Relaxed structures: Li3Sb

Hydrostatic pressure was applied to Li3Sb. The atoms and the lattice relaxed at each pressure.

Li3Sb (Fm-3m), relaxed in PBE+D3(BJ) (CP2K):
{"group": "Fm-3m", "cell": {"a": 6.374}, "sites": [["Li", "4b", 0, 0, 0.5], ["Li", "8c", 0.25, 0.25, 0.25], ["Sb", "4a", 0, 0, 0]]}

Li3Sb (Fm-3m), at 1.5 GPa, relaxed in r2SCAN (VASP):
{"group": "Fm-3m", "cell": {"a": 6.449}, "sites": [["Li", "4b", 0, 0, 0.5], ["Li", "8c", 0.25, 0.25, 0.25], ["Sb", "4a", 0, 0, 0]]}

Li3Sb (Fm-3m), at 1.5 GPa, relaxed in PBEsol (Quantum ESPRESSO):
{"group": "Fm-3m", "cell": {"a": 6.399}, "sites": [["Li", "4b", 0, 0, 0.5], ["Li", "8c", 0.25, 0.25, 0.25], ["Sb", "4a", 0, 0, 0]]}

Li3Sb (Fm-3m), at 1.5 GPa, relaxed in PBE (VASP):
{"group": "Fm-3m", "cell": {"a": 6.471}, "sites": [["Li", "4b", 0, 0, 0.5], ["Li", "8c", 0.25, 0.25, 0.25], ["Sb", "4a", 0, 0, 0]]}

Li3Sb (Fm-3m), at 1.5 GPa, relaxed in SCAN (VASP):
{"group": "Fm-3m", "cell": {"a": 6.455}, "sites": [["Li", "4b", 0, 0, 0.5], ["Li", "8c", 0.25, 0.25, 0.25], ["Sb", "4a", 0, 0, 0]]}

Li3Sb (Fm-3m), at 1.5 GPa, relaxed in PBE+D3(BJ) (CP2K):
{"group": "Fm-3m", "cell": {"a": 6.297}, "sites": [["Li", "4b", 0, 0, 0.5], ["Li", "8c", 0.25, 0.25, 0.25], ["Sb", "4a", 0, 0, 0]]}

Li3Sb (Fm-3m), at 3 GPa, relaxed in r2SCAN (VASP):
{"group": "Fm-3m", "cell": {"a": 6.368}, "sites": [["Li", "4b", 0, 0, 0.5], ["Li", "8c", 0.25, 0.25, 0.25], ["Sb", "4a", 0, 0, 0]]}

Li3Sb (Fm-3m), at 3 GPa, relaxed in PBEsol (Quantum ESPRESSO):
{"group": "Fm-3m", "cell": {"a": 6.323}, "sites": [["Li", "4b", 0, 0, 0.5], ["Li", "8c", 0.25, 0.25, 0.25], ["Sb", "4a", 0, 0, 0]]}

Li3Sb (Fm-3m), at 3 GPa, relaxed in PBE (VASP):
{"group": "Fm-3m", "cell": {"a": 6.393}, "sites": [["Li", "4b", 0, 0, 0.5], ["Li", "8c", 0.25, 0.25, 0.25], ["Sb", "4a", 0, 0, 0]]}

Li3Sb (Fm-3m), at 3 GPa, relaxed in SCAN (VASP):
{"group": "Fm-3m", "cell": {"a": 6.38}, "sites": [["Li", "4b", 0, 0, 0.5], ["Li", "8c", 0.25, 0.25, 0.25], ["Sb", "4a", 0, 0, 0]]}

Li3Sb (Fm-3m), at 3 GPa, relaxed in PBE+D3(BJ) (CP2K):
{"group": "Fm-3m", "cell": {"a": 6.229}, "sites": [["Li", "4b", 0, 0, 0.5], ["Li", "8c", 0.25, 0.25, 0.25], ["Sb", "4a", 0, 0, 0]]}

Li3Sb (Fm-3m), at 4.5 GPa, relaxed in r2SCAN (VASP):
{"group": "Fm-3m", "cell": {"a": 6.298}, "sites": [["Li", "4b", 0, 0, 0.5], ["Li", "8c", 0.25, 0.25, 0.25], ["Sb", "4a", 0, 0, 0]]}

Li3Sb (Fm-3m), at 4.5 GPa, relaxed in PBEsol (Quantum ESPRESSO):
{"group": "Fm-3m", "cell": {"a": 6.258}, "sites": [["Li", "4b", 0, 0, 0.5], ["Li", "8c", 0.25, 0.25, 0.25], ["Sb", "4a", 0, 0, 0]]}

Li3Sb (Fm-3m), at 4.5 GPa, relaxed in PBE (VASP):
{"group": "Fm-3m", "cell": {"a": 6.324}, "sites": [["Li", "4b", 0, 0, 0.5], ["Li", "8c", 0.25, 0.25, 0.25], ["Sb", "4a", 0, 0, 0]]}

Li3Sb (Fm-3m), at 4.5 GPa, relaxed in SCAN (VASP):
{"group": "Fm-3m", "cell": {"a": 6.313}, "sites": [["Li", "4b", 0, 0, 0.5], ["Li", "8c", 0.25, 0.25, 0.25], ["Sb", "4a", 0, 0, 0]]}

Li3Sb (Fm-3m), at 4.5 GPa, relaxed in PBE+D3(BJ) (CP2K):
{"group": "Fm-3m", "cell": {"a": 6.169}, "sites": [["Li", "4b", 0, 0, 0.5], ["Li", "8c", 0.25, 0.25, 0.25], ["Sb", "4a", 0, 0, 0]]}
